Trigonal Be7EuAu3 from first principles

The starting structure is that of ErAu3Al7 (R-3c), with Er replaced by Eu, and Al replaced by Be.

Method
VASP relaxed the atoms and the lattice in PBE+U, with PBE PAW potentials (Be, Eu, Au), a 520 eV cutoff, Gaussian smearing of 0.1 eV, U = 6 eV on Eu f and 5×5×5 k-points along the computed cell's own vectors. The spins are collinear and spin–orbit coupling is left out, so no moment has an orbital part. An atom's moment is the part within a sphere round it, so the atoms' moments needn't add up to the cell's. In a test, a search of spin orders like the one below ended with antiparallel spins for three in four known antiferromagnets, and with parallel ones for seven in eight ferromagnets.

Computing times, on virtual CPUs of a shared server
Method | k-points | Work | Runs | Total CPU time
PBE+U (VASP) | 5×5×5 | 1 cell of 22 atoms, relaxed | 4 | 15 h
A total includes any relaxation, mostly from another method's geometry, and further runs for band edges, spin states, other properties or references, whose cells and meshes can differ.

The PBE+U formation energy is against the pure elements, each relaxed by the same method, and has no fitted corrections. In a test on known compounds, such values lay typically 0.05 eV per atom from measured enthalpies, and over 0.18 in one case of ten. It doesn't show whether the crystal is stable against other compounds.

Structure
The crystal is trigonal (R-3c). Its 22-atom cell in JSON:
{"lattice_angstrom": [[3.6489, 2.1067, 6.9318], [-3.6489, 2.1067, 6.9318], [0.0, -4.2134, 6.9318]], "species": ["Be", "Be", "Be", "Be", "Be", "Be", "Be", "Be", "Be", "Be", "Be", "Be", "Be", "Be", "Eu", "Eu", "Au", "Au", "Au", "Au", "Au", "Au"], "fractional": [[0.9962, 0.1302, 0.3334], [0.3334, 0.9962, 0.1302], [0.1302, 0.3334, 0.9962], [0.5038, 0.1666, 0.3698], [0.3698, 0.5038, 0.1666], [0.1666, 0.3698, 0.5038], [0.0038, 0.8698, 0.6666], [0.6666, 0.0038, 0.8698], [0.75, 0.75, 0.75], [0.25, 0.25, 0.25], [0.8334, 0.6302, 0.4962], [0.6302, 0.4962, 0.8334], [0.4962, 0.8334, 0.6302], [0.8698, 0.6666, 0.0038], [0.0, 0.0, 0.0], [0.5, 0.5, 0.5], [0.25, 0.5946, 0.9054], [0.9054, 0.25, 0.5946], [0.5946, 0.9054, 0.25], [0.75, 0.4054, 0.0946], [0.0946, 0.75, 0.4054], [0.4054, 0.0946, 0.75]]}

Spin moments in μB, in the same order of atoms:
PBE+U: 0.00 0.00 0.00 0.00 0.00 0.00 0.00 0.00 0.00 0.00 0.00 0.00 0.00 0.00 6.70 6.70 0.00 0.00 0.00 0.00 0.00 0.00

Results
Net spin moment of the 22-atom cell: PBE+U gives 14.03 μB
Formation energy: PBE+U gives −0.008 eV/atom
Volume: PBE+U gives 14.53 Å³ per atom

In PBE+U the state given has parallel spins, and no gap or one of under 0.1 eV. Its spins started with sizes of 7 μB on Eu. The crystal was first relaxed from a start with parallel spins, and one other pattern of signs was then tried at that geometry. The first state is the one given. The other had antiparallel spins that cancel, and lay 3 meV per atom of Eu above it. So small a difference leaves the true order open. The relaxation kept the symmetry of the atoms and their starting spins. Any distortions of under 0.02 Å were then averaged out.